Relaxed structures: SrHN

Films of SrHN were cut with (001), (010) or (110) faces. Each has the bulk's composition, and bare surfaces. The in-plane lattice was held at the bulk's, and all atoms relaxed.

SrHN (Pnma), relaxed in r2SCAN:
{"group": "Pnma", "cell": {"a": 7.534, "b": 3.946, "c": 5.596}, "sites": [["H", "4c", 0.0175, 0.25, 0.6087], ["N", "4c", 0.1156, 0.25, 0.7368], ["Sr", "4c", 0.1472, 0.25, 0.1921]]}

SrHN (Pnma), relaxed in HSE06 (doubtful: it relaxed to a cell whose proportions differ from the given one's by over 8%):
{"group": "Pnma", "cell": {"a": 7.469, "b": 3.831, "c": 6.074}, "sites": [["H", "4c", 0.0512, 0.25, 0.6126], ["N", "4c", 0.1095, 0.25, 0.7667], ["Sr", "4c", 0.1487, 0.25, 0.1682]]}

The (001) surface of SrHN (Pnma), 11.1 Å film, relaxed in r2SCAN:
24
Lattice="7.5337 0 0 0 3.9467 0 0 0 23.0131" pbc="T T F"
H 4.552 0.987 6.3
Sr 6.541 2.96 7.247
N 4.707 0.987 7.324
N 0.944 0.987 7.624
Sr 2.697 2.96 7.612
H 0.067 0.987 8.166
H 7.507 2.96 9.47
Sr 4.864 0.987 9.796
N 6.614 2.96 9.978
N 2.904 2.96 10.177
Sr 1.144 0.987 10.39
H 3.647 2.96 10.889
H 3.886 0.987 12.124
Sr 6.39 2.96 12.623
N 4.63 0.987 12.836
N 0.92 0.987 13.035
Sr 2.669 2.96 13.217
H 0.027 0.987 13.543
H 7.467 2.96 14.848
Sr 4.837 0.987 15.401
N 6.589 2.96 15.389
N 2.826 2.96 15.689
Sr 0.993 0.987 15.766
H 2.982 2.96 16.713

The (001) surface of SrHN (Pnma), 11.1 Å film, relaxed in PBEsol:
24
Lattice="7.4621 0 0 0 3.8972 0 0 0 23.0131" pbc="T T F"
H 4.503 0.974 6.317
N 4.657 0.974 7.35
Sr 6.482 2.923 7.267
N 0.921 0.974 7.673
Sr 2.665 2.923 7.658
H 0.043 0.974 8.24
H 0.003 2.923 9.45
Sr 4.826 0.974 9.791
N 6.566 2.923 9.976
N 2.888 2.923 10.189
Sr 1.138 0.974 10.417
H 3.625 2.923 10.925
H 3.837 0.974 12.088
Sr 6.324 2.923 12.596
N 4.574 0.974 12.824
N 0.896 0.974 13.037
Sr 2.636 2.923 13.223
H 7.459 0.974 13.563
H 7.419 2.923 14.773
N 6.541 2.923 15.34
Sr 4.797 0.974 15.355
Sr 0.98 0.974 15.746
N 2.805 2.923 15.663
H 2.959 2.923 16.697

The (001) surface of SrHN (Pnma), 11.1 Å film, relaxed in HSE06:
24
Lattice="7.4716 0 0 0 3.834 0 0 0 23.0131" pbc="T T F"
H 4.473 0.958 6.218
Sr 6.49 2.875 7.134
N 4.645 0.958 7.237
N 0.884 0.958 7.535
Sr 2.655 2.875 7.572
H 0.074 0.958 8.172
H 7.425 2.875 9.393
Sr 4.82 0.958 9.705
N 6.579 2.875 9.972
N 2.897 2.875 10.11
Sr 1.128 0.958 10.41
H 3.557 2.875 10.899
H 3.914 0.958 12.114
Sr 6.343 2.875 12.603
N 4.574 0.958 12.903
N 0.893 0.958 13.041
Sr 2.651 2.875 13.308
H 0.047 0.958 13.62
H 7.397 2.875 14.841
Sr 4.817 0.958 15.441
N 6.588 2.875 15.478
N 2.827 2.875 15.776
Sr 0.982 0.958 15.879
H 2.999 2.875 16.795

The (010) surface of SrHN (Pnma), 9.7 Å film, relaxed in r2SCAN:
30
Lattice="5.5944 0 0 0 7.5337 0 0 0 20.7946" pbc="T T F"
H 1.153 3.534 5.902
H 1.644 7.301 5.902
Sr 3.976 2.721 6.637
Sr 4.416 6.488 6.637
N 1.123 2.835 6.661
N 1.675 6.602 6.661
Sr 1.144 1.106 8.344
Sr 1.653 4.873 8.344
H 3.369 0.256 8.392
N 4.189 0.875 8.368
H 5.022 4.023 8.392
N 4.203 4.642 8.368
Sr 3.928 2.689 10.397
N 1.377 2.825 10.397
H 0.753 3.645 10.397
Sr 4.463 6.456 10.397
N 1.42 6.592 10.397
H 2.045 7.412 10.397
H 3.369 0.256 12.402
N 4.189 0.875 12.427
H 5.022 4.023 12.402
N 4.203 4.642 12.427
Sr 1.144 1.106 12.451
Sr 1.653 4.873 12.451
N 1.123 2.835 14.133
N 1.675 6.602 14.133
Sr 3.976 2.721 14.158
Sr 4.416 6.488 14.158
H 1.153 3.534 14.893
H 1.644 7.301 14.893

The (110) surface of SrHN (Pnma), 10.4 Å film, relaxed in r2SCAN:
36
Lattice="8.5049 0 0 0 5.5944 0 0 0 22.6645" pbc="T T F"
H 3.583 4.286 6.116
Sr 2.612 1.475 6.604
H 8.399 1.609 6.594
N 2.709 4.261 6.667
N 0.295 1.502 7.545
Sr 0.46 4.311 7.585
Sr 6.3 1.073 8.348
N 6.43 4.24 8.515
H 6.979 3.388 8.678
H 3.108 0.573 8.839
N 3.705 1.403 8.948
Sr 3.93 3.895 9.007
Sr 1.003 1.641 9.983
N 1.164 4.299 10.091
H 1.982 4.864 10.359
H 6.39 2.214 10.657
N 7.017 1.423 10.858
Sr 7.225 4.509 11.031
Sr 4.317 1.086 11.633
N 4.525 4.172 11.807
H 5.152 3.38 12.008
H 1.055 0.73 12.306
N 1.873 1.296 12.573
Sr 2.034 3.954 12.682
Sr 7.612 1.699 13.657
N 7.837 4.192 13.717
H 8.434 5.022 13.825
H 4.563 2.206 13.987
N 5.112 1.354 14.149
Sr 5.242 4.521 14.317
Sr 2.577 1.284 15.08
N 2.742 4.092 15.119
N 0.328 1.333 15.998
H 3.142 3.985 16.071
Sr 0.425 4.12 16.061
H 7.959 1.309 16.549

The (110) surface of SrHN (Pnma), 10.4 Å film, relaxed in PBEsol:
36
Lattice="8.4185 0 0 0 5.5757 0 0 0 22.6645" pbc="T T F"
H 3.594 4.326 6.217
Sr 2.577 1.517 6.648
H 8.284 1.64 6.617
N 2.695 4.302 6.746
N 0.276 1.541 7.574
Sr 0.468 4.335 7.638
Sr 6.216 1.055 8.371
H 6.901 3.361 8.642
N 6.371 4.25 8.557
H 3.11 0.543 8.787
N 3.634 1.423 8.967
Sr 3.887 3.864 9.065
Sr 0.991 1.667 9.985
N 1.176 4.284 10.113
H 1.962 4.902 10.402
H 6.327 2.237 10.634
N 6.921 1.408 10.848
Sr 7.157 4.518 11.037
Sr 4.268 1.057 11.628
N 4.504 4.168 11.817
H 5.097 3.339 12.03
H 1.044 0.674 12.263
N 1.831 1.292 12.552
Sr 2.015 3.909 12.68
Sr 7.538 1.712 13.599
N 7.79 4.152 13.698
H 8.315 5.033 13.878
H 4.524 2.215 14.022
N 5.053 1.326 14.108
Sr 5.209 4.521 14.293
Sr 2.538 1.241 15.026
N 2.73 4.034 15.09
N 0.311 1.273 15.918
H 3.141 3.935 16.047
Sr 0.429 4.059 16.016
H 7.831 1.25 16.447
